Ca4PAsI2 (P2/m)

The starting structure is a calculated one from the Alexandria database (agm004837977).

We optimised the atoms and lattice with plane-wave PBEsol in our DFT code, keeping the symmetry. For comparison we relaxed it with the hybrid HSE06 (VASP), the hybrid HISS+SOC (our DFT code) and the machine-learned potential PET-MAD-S 1.6+D3(BJ).

Computing times, on virtual CPUs of a shared Intel Xeon server
Method | k-points | One run
PBEsol (our DFT code) | 4×6×4 | 77 s on 1 CPU
r2SCAN (our DFT code) | 4×6×4 | 71 s on 1 CPU
HSE06 (VASP) | 3×4×3 | not given
HISS+SOC (our DFT code) | 3×4×3 | 2.7 min on 8 CPUs
HSE06 (our DFT code) | 3×4×3 | 57 s on 2 CPUs
PET-MAD-S 1.6+D3(BJ) | n/a | under 1 s on 1 CPU
One run is the wall time to compute the 8-atom cell from scratch, at fixed geometry with those k-points, plus any analysis of its bands, orbitals and charges, which differs between methods. Semilocal runs correct the energies, forces and stresses of HSE06 (VASP), HISS+SOC (our DFT code) and HSE06 (our DFT code) for a coarse k-mesh, and a single run's time leaves them out.

The formation energy's elemental references include the I2 molecule and orthorhombic P. HISS is a doubly range-separated hybrid on PBE, with exact exchange only at middle range. The HSE06 k-mesh is coarse, which can put its gap about 0.05 eV off.

Band gap (eV): PBEsol gives 1.36, HSE06 gives 2.30, HISS+SOC gives 2.52
Formation energy (eV/atom): PBEsol gives −1.511, HSE06 gives −1.574, PET-MAD-S 1.6+D3(BJ) gives −1.761
Volume per atom (Å³): PBEsol gives 29.17, HSE06 gives 30.60, HISS+SOC gives 30.56, PET-MAD-S 1.6+D3(BJ) gives 29.69
Mean static permittivity: PBEsol gives 12.6
Bulk modulus (GPa): PBEsol gives 35, PET-MAD-S 1.6+D3(BJ) gives 35
Harmonic-mean hole mass (m_e): PBEsol gives 0.60, HISS+SOC gives 0.63
Mean electronic permittivity: PBEsol gives 6.41
Shear modulus (GPa): PBEsol gives 22, PET-MAD-S 1.6+D3(BJ) gives 22

In PBEsol the gap is nearly direct; the conduction edge is mainly Ca d.

At 0 K, PBEsol finds no imaginary vibration at the zone centre.

The crystal is monoclinic (P2/m). Its primitive cell in extended XYZ format, in Å:
8
Lattice="7.4238 0 -0.0041 0 4.286 0 -2.4708 0 7.335" pbc="T T T"
P 3.712 2.143 -0.002
Ca 0.032 0 5.921
Ca 4.921 0 1.41
Ca 1.269 2.143 1.423
Ca 3.684 2.143 5.908
As 0 0 0
I -1.235 2.143 3.668
I 2.477 0 3.665